Relaxed structures: In2SbBi

Hydrostatic pressure was applied to In2SbBi. The atoms and the lattice relaxed at each pressure.

In2SbBi (P4mm), at 1.5 GPa, relaxed in PBE+D3(BJ):
{"group": "P4mm", "cell": {"a": 4.853, "c": 4.679}, "sites": [["Bi", "1a", 0, 0, 0.5918], ["In", "2c", 0, 0.5, 0.0046], ["Sb", "1b", 0.5, 0.5, 0.3991]]}

In2SbBi (P4mm), at 3 GPa, relaxed in PBE+D3(BJ):
{"group": "P4mm", "cell": {"a": 4.839, "c": 4.567}, "sites": [["Bi", "1a", 0, 0, 0.5841], ["In", "2c", 0, 0.5, 0.0044], ["Sb", "1b", 0.5, 0.5, 0.407]]}

In2SbBi (P4mm), at 6 GPa, relaxed in PBE+D3(BJ):
{"group": "P4mm", "cell": {"a": 4.809, "c": 4.404}, "sites": [["Bi", "1a", 0, 0, 0.5738], ["In", "2c", 0, 0.5, 0.0042], ["Sb", "1b", 0.5, 0.5, 0.4177]]}
